Relaxed structures: Y4PdCu2Zn

Films of Y4PdCu2Zn with (11-20) faces were cut to different thicknesses. Each has the bulk's composition, and bare surfaces. Indices refer to the conventional cell of the ordered crystal (R-3m). On the cubic axes of the simpler crystal in which Zn and Pd aren't told apart, (11-20) is of the type {110}. The in-plane lattice was held at the bulk's, and all atoms relaxed.

The (11-20) surface of Y4PdCu2Zn (R-3m), 4.9 Å film, relaxed in r2SCAN:
16
Lattice="8.5741 -0.0011 0 -2.851 8.0767 0 0 0 15.4449" pbc="T T F"
Y 7.161 1.055 6.424
Y 4.307 3.082 6.433
Y 1.416 4.993 6.433
Y -1.437 7.021 6.424
Zn 4.287 -0.001 6.664
Cu 1.507 2.006 6.876
Pd -1.426 4.038 6.908
Cu 4.216 6.07 6.876
Pd 0 0 8.537
Cu 5.642 2.031 8.568
Cu 0.082 6.044 8.568
Zn 2.862 4.038 8.781
Y 2.841 0.955 9.012
Y -0.012 2.983 9.02
Y 5.735 5.093 9.02
Y 2.882 7.121 9.012

The (11-20) surface of Y4PdCu2Zn (R-3m), 4.9 Å film, relaxed in PBEsol:
16
Lattice="8.4807 -0.0001 0 -2.8191 7.9862 0 0 0 15.4449" pbc="T T F"
Y 7.088 1.053 6.419
Y 4.267 3.056 6.446
Y 1.395 4.93 6.446
Y -1.427 6.933 6.419
Zn 4.24 0 6.674
Cu 1.487 1.984 6.893
Pd -1.41 3.993 6.92
Cu 4.175 6.002 6.893
Pd 0 0 8.525
Cu 5.585 2.009 8.552
Cu 0.077 5.977 8.552
Zn 2.831 3.993 8.771
Y 2.804 0.937 8.999
Y -0.017 2.94 9.026
Y 5.679 5.046 9.026
Y 2.857 7.049 8.999

The (11-20) surface of Y4PdCu2Zn (R-3m), 7.3 Å film, relaxed in r2SCAN:
24
Lattice="8.5741 -0.0011 0 -2.851 8.0767 0 0 0 17.8898" pbc="T T F"
Zn 4.287 -0.001 6.47
Y 7.181 1.057 6.456
Y 4.332 3.059 6.481
Y 1.391 5.017 6.481
Y -1.458 7.019 6.456
Cu 1.507 1.989 6.718
Pd -1.426 4.038 6.744
Cu 4.216 6.087 6.718
Pd 0 0 8.945
Y 2.842 0.958 8.945
Cu 5.62 2.025 8.945
Y -0.007 3.001 8.945
Zn 2.862 4.038 8.945
Y 5.73 5.074 8.945
Cu 0.103 6.05 8.945
Y 2.881 7.118 8.945
Pd -1.426 4.038 11.146
Cu 1.507 1.989 11.172
Cu 4.216 6.087 11.172
Zn 4.287 -0.001 11.42
Y 7.181 1.057 11.434
Y 4.332 3.059 11.409
Y 1.391 5.017 11.409
Y -1.458 7.019 11.434

The (11-20) surface of Y4PdCu2Zn (R-3m), 7.3 Å film, relaxed in PBEsol:
24
Lattice="8.4807 -0.0001 0 -2.8191 7.9862 0 0 0 17.8898" pbc="T T F"
Zn 4.24 0 6.504
Y 7.109 1.049 6.486
Y 4.287 3.032 6.496
Y 1.375 4.955 6.496
Y -1.447 6.937 6.486
Cu 1.498 1.967 6.743
Cu 4.164 6.019 6.743
Pd -1.41 3.993 6.766
Pd 0 0 8.945
Y 2.82 0.951 8.945
Cu 5.558 2.015 8.945
Y 0 2.967 8.945
Zn 2.831 3.993 8.945
Y 5.662 5.019 8.945
Cu 0.104 5.971 8.945
Y 2.841 7.035 8.945
Cu 1.498 1.967 11.147
Pd -1.41 3.993 11.123
Cu 4.164 6.019 11.147
Zn 4.24 0 11.386
Y 7.109 1.049 11.404
Y 4.287 3.032 11.394
Y 1.375 4.955 11.394
Y -1.447 6.937 11.404

The (11-20) surface of Y4PdCu2Zn (R-3m), 9.8 Å film, relaxed in r2SCAN:
32
Lattice="8.5741 -0.0011 0 -2.851 8.0767 0 0 0 20.3347" pbc="T T F"
Y 7.18 1.074 6.418
Y 4.341 3.083 6.386
Y 1.382 4.993 6.386
Y -1.457 7.002 6.418
Zn 4.287 -0.001 6.544
Cu 1.499 2.02 6.775
Pd -1.426 4.038 6.798
Cu 4.224 6.056 6.775
Pd 0 0 8.674
Cu 5.598 2.002 8.691
Cu 0.125 6.074 8.691
Zn 2.862 4.038 8.761
Y 2.841 0.988 8.982
Y -0.01 3.019 9
Y 5.733 5.056 9
Y 2.882 7.088 8.982
Y 7.158 1.018 11.334
Y -1.435 7.058 11.334
Y 4.307 3.05 11.352
Y 1.416 5.026 11.352
Zn 4.287 -0.001 11.574
Cu 1.551 2.036 11.644
Cu 4.172 6.04 11.644
Pd -1.426 4.038 11.66
Pd 0 0 13.537
Cu 5.649 2.017 13.56
Cu 0.074 6.058 13.56
Zn 2.862 4.038 13.79
Y 2.808 0.954 13.949
Y -0.032 2.963 13.917
Y 5.755 5.112 13.917
Y 2.915 7.121 13.949

The (11-20) surface of Y4PdCu2Zn (R-3m), 9.8 Å film, relaxed in PBEsol:
32
Lattice="8.4807 -0.0001 0 -2.8191 7.9862 0 0 0 20.3347" pbc="T T F"
Y 4.297 3.055 6.417
Y 1.365 4.931 6.417
Y 7.11 1.066 6.453
Y -1.449 6.92 6.453
Zn 4.24 0 6.591
Cu 1.487 1.998 6.816
Pd -1.41 3.993 6.84
Cu 4.175 5.988 6.816
Pd 0 0 8.694
Cu 5.537 1.989 8.702
Cu 0.124 5.997 8.702
Zn 2.831 3.993 8.768
Y 2.816 0.977 8.998
Y -0.006 2.985 9.024
Y 5.667 5.001 9.024
Y 2.846 7.009 8.998
Y 7.077 1.008 11.311
Y 4.256 3.016 11.337
Y 1.406 4.97 11.337
Y -1.415 6.978 11.311
Zn 4.24 0 11.567
Cu 1.534 2.004 11.633
Pd -1.41 3.993 11.641
Cu 4.128 5.982 11.633
Pd 0 0 13.495
Cu 5.584 1.994 13.519
Cu 0.077 5.992 13.519
Zn 2.831 3.993 13.743
Y 2.775 0.938 13.918
Y -0.039 2.927 13.882
Y 5.701 5.059 13.882
Y 2.887 7.048 13.918

The (11-20) surface of Y4PdCu2Zn (R-3m), 12.2 Å film, relaxed in r2SCAN:
40
Lattice="8.5741 -0.0011 0 -2.851 8.0767 0 0 0 22.7796" pbc="T T F"
Y 7.188 1.073 6.417
Y 4.339 3.076 6.403
Y 1.384 4.999 6.403
Y -1.465 7.003 6.417
Zn 4.287 -0.001 6.493
Cu 1.493 2.008 6.734
Cu 4.23 6.068 6.734
Pd -1.426 4.038 6.785
Pd 0 0 8.768
Cu 5.604 2.007 8.763
Zn 2.862 4.038 8.828
Cu 0.119 6.069 8.763
Y 2.834 0.973 8.94
Y 2.889 7.103 8.94
Y -0.01 3.01 8.98
Y 5.733 5.066 8.98
Zn 4.287 -0.001 11.39
Y 7.173 1.006 11.39
Cu 1.545 2.024 11.39
Y 4.319 3.029 11.39
Pd -1.426 4.038 11.39
Y 1.404 5.047 11.39
Cu 4.178 6.052 11.39
Y -1.45 7.069 11.39
Y 2.834 0.973 13.839
Y -0.01 3.01 13.799
Y 5.733 5.066 13.799
Y 2.889 7.103 13.839
Pd 0 0 14.012
Cu 5.604 2.007 14.017
Zn 2.862 4.038 13.952
Cu 0.119 6.069 14.017
Cu 1.493 2.008 16.046
Pd -1.426 4.038 15.995
Cu 4.23 6.068 16.046
Zn 4.287 -0.001 16.286
Y 7.188 1.073 16.363
Y 4.339 3.076 16.377
Y 1.384 4.999 16.377
Y -1.465 7.003 16.363

The (11-20) surface of Y4PdCu2Zn (R-3m), 12.2 Å film, relaxed in PBEsol:
40
Lattice="8.4807 -0.0001 0 -2.8191 7.9862 0 0 0 22.7796" pbc="T T F"
Y 4.295 3.05 6.445
Y 1.367 4.937 6.445
Y 7.117 1.065 6.465
Y -1.455 6.922 6.465
Zn 4.24 0 6.555
Cu 1.483 1.988 6.786
Pd -1.41 3.993 6.837
Cu 4.179 5.998 6.786
Pd 0 0 8.793
Cu 5.543 1.993 8.783
Cu 0.118 5.993 8.783
Zn 2.831 3.993 8.851
Y 2.809 0.964 8.968
Y -0.007 2.973 9.015
Y 5.668 5.013 9.015
Y 2.853 7.022 8.968
Zn 4.24 0 11.39
Y 7.096 0.993 11.39
Cu 1.544 2.008 11.39
Y 4.275 2.993 11.39
Pd -1.41 3.993 11.39
Y 1.387 4.993 11.39
Cu 4.117 5.978 11.39
Y -1.435 6.993 11.39
Y 2.809 0.964 13.812
Y -0.007 2.973 13.765
Y 5.668 5.013 13.765
Y 2.853 7.022 13.812
Zn 2.831 3.993 13.929
Pd 0 0 13.987
Cu 5.543 1.993 13.997
Cu 0.118 5.993 13.997
Pd -1.41 3.993 15.943
Cu 1.483 1.988 15.993
Cu 4.179 5.998 15.993
Zn 4.24 0 16.224
Y 7.117 1.065 16.314
Y 4.295 3.05 16.334
Y 1.367 4.937 16.334
Y -1.455 6.922 16.314
